Cubic TlGeI3 from first principles

This crystal was derived from CsGeBr3 (Pm-3m) by replacing Br by I, then replacing Cs by Tl.

Method
VASP relaxed the cell in r2SCAN, with PBE PAW potentials (Ge_d, I, Tl_d), a 500 eV cutoff, Gaussian smearing of 0.02 eV. That geometry also served for G0W0@PBE (ABINIT). A copy was also relaxed with PBEsol (VASP).

Computing times, on virtual CPUs of a shared Intel Xeon server
Method | k-points | One run
r2SCAN (VASP) | 5×5×5 | not given
r2SCAN (GPAW) | 5×5×5 | 2.9 min on 2 CPUs
PBEsol (VASP) | 5×5×5 | not given
TPSS (VASP) | 5×5×5 | not given
HSE06@PBE (GPAW) | 3×3×3 | 33 s on 2 CPUs
G0W0@PBE (ABINIT) | 2×2×2 | not given
One run is the wall time to compute the 5-atom cell from scratch, at fixed geometry with those k-points, plus any analysis of its bands, orbitals and charges, which differs between methods.

A machine-learned potential finds that this structure, once disturbed, distorts and gains at least 67 meV per atom. The G0W0@PBE gap is rough, as its k-mesh is coarse. Spin-orbit coupling is left out of the properties listed below, though the crystal holds I and Tl. The formation energy's elemental references include the I2 molecule.

Structure
{"space_group": "Pm-3m (No. 221)", "abc_angstrom": [5.825, 5.825, 5.825], "angles": [90, 90, 90], "sites": [["Ge", "1b", 0.5, 0.5, 0.5], ["I", "3c", 0, 0.5, 0.5], ["Tl", "1a", 0, 0, 0]]}

Ge has 6 I at 2.91 Å.

Stability
At 0 K, PBEsol finds it unstable, with imaginary vibration at the zone centre (down to 35i cm⁻¹).

Properties
Property | Method and value
Band gap (eV) | r2SCAN gives 0.34, G0W0@PBE gives 0.73, PBEsol gives 0.05
Formation energy (eV/atom) | r2SCAN gives −0.561, PBEsol gives −0.541
Volume per atom (Å³) | r2SCAN gives 39.52, PBEsol gives 37.56
Bulk modulus (GPa) | PBEsol gives 23
Harmonic-mean electron mass (m_e) | r2SCAN gives 0.065
Harmonic-mean hole mass (m_e) | r2SCAN gives 0.03

In r2SCAN the gap is direct; the valence edge is mainly I p and Ge s; the conduction edge is mainly Ge p. Local-orbital LDA in the program SIESTA disagrees on the formation energy, giving −0.709 eV/atom.